Relaxed structures: Ag3Cu4

In Ag3Cu4, a fraction x of the Cu atoms was replaced by Pt. Every composition used one cell of 14 atoms with 8 of these sites, and the atoms and the lattice relaxed.

Ag3Cu4 (Fmmm), relaxed in r2SCAN (VASP):
{"group": "Fmmm", "cell": {"a": 4.028, "b": 4.033, "c": 24.119}, "sites": [["Ag", "4a", 0, 0, 0], ["Ag", "8i", 0, 0, 0.4126], ["Cu", "8i", 0, 0, 0.1616], ["Cu", "8i", 0, 0, 0.2795]]}

Ag3Cu4 (Fmmm), relaxed in PBEsol (VASP):
{"group": "Fmmm", "cell": {"a": 3.986, "b": 3.987, "c": 24.05}, "sites": [["Ag", "4a", 0, 0, 0], ["Ag", "8i", 0, 0, 0.4137], ["Cu", "8i", 0, 0, 0.1602], ["Cu", "8i", 0, 0, 0.2799]]}

Ag3Cu3Pt (Cmcm), relaxed in PBEsol (VASP):
{"group": "Cmcm", "cell": {"a": 3.916, "b": 25.901, "c": 3.908}, "sites": [["Ag", "4c", 0, 0.1681, 0.25], ["Ag", "4c", 0, 0.2505, 0.75], ["Ag", "4c", 0, 0.3316, 0.25], ["Cu", "4c", 0, 0.0292, 0.25], ["Cu", "4c", 0, 0.0925, 0.75], ["Cu", "4c", 0, 0.4712, 0.25], ["Pt", "4c", 0, 0.4085, 0.75]]}

Ag3Cu2Pt2 (Fmmm), relaxed in r2SCAN (VASP):
{"group": "Fmmm", "cell": {"a": 4.026, "b": 4.027, "c": 25.904}, "sites": [["Ag", "4a", 0, 0, 0], ["Ag", "8i", 0, 0, 0.4192], ["Cu", "8i", 0, 0, 0.2776], ["Pt", "8i", 0, 0, 0.1593]]}

Ag3Cu2Pt2 (started in Fmmm), relaxed in PBEsol (VASP):
{"group": "I4/mmm", "cell": {"a": 2.814, "c": 25.788}, "sites": [["Ag", "2a", 0, 0, 0], ["Ag", "4e", 0, 0, 0.42], ["Cu", "4e", 0, 0, 0.2781], ["Pt", "4e", 0, 0, 0.158]]}

Ag6CuPt7 (Amm2), relaxed in PBEsol (VASP):
{"group": "Amm2", "cell": {"a": 3.931, "b": 3.915, "c": 27.948}, "sites": [["Ag", "2a", 0, 0, 0.0006], ["Ag", "2a", 0, 0, 0.4251], ["Ag", "2a", 0, 0, 0.5759], ["Ag", "2b", 0.5, 0, 0.0759], ["Ag", "2b", 0.5, 0, 0.5005], ["Ag", "2b", 0.5, 0, 0.9253], ["Cu", "2b", 0.5, 0, 0.2153], ["Pt", "2a", 0, 0, 0.1496], ["Pt", "2a", 0, 0, 0.2815], ["Pt", "2a", 0, 0, 0.7154], ["Pt", "2a", 0, 0, 0.8506], ["Pt", "2b", 0.5, 0, 0.3529], ["Pt", "2b", 0.5, 0, 0.6494], ["Pt", "2b", 0.5, 0, 0.7818]]}

Ag3Pt4 (I4/mmm), relaxed in r2SCAN (VASP):
{"group": "I4/mmm", "cell": {"a": 2.81, "c": 28.469}, "sites": [["Ag", "2a", 0, 0, 0], ["Ag", "4e", 0, 0, 0.425], ["Pt", "4e", 0, 0, 0.1478], ["Pt", "4e", 0, 0, 0.2839]]}

Ag3Pt4 (I4/mmm), relaxed in PBEsol (VASP):
{"group": "I4/mmm", "cell": {"a": 2.786, "c": 28.151}, "sites": [["Ag", "2a", 0, 0, 0], ["Ag", "4e", 0, 0, 0.4256], ["Pt", "4e", 0, 0, 0.1471], ["Pt", "4e", 0, 0, 0.2842]]}
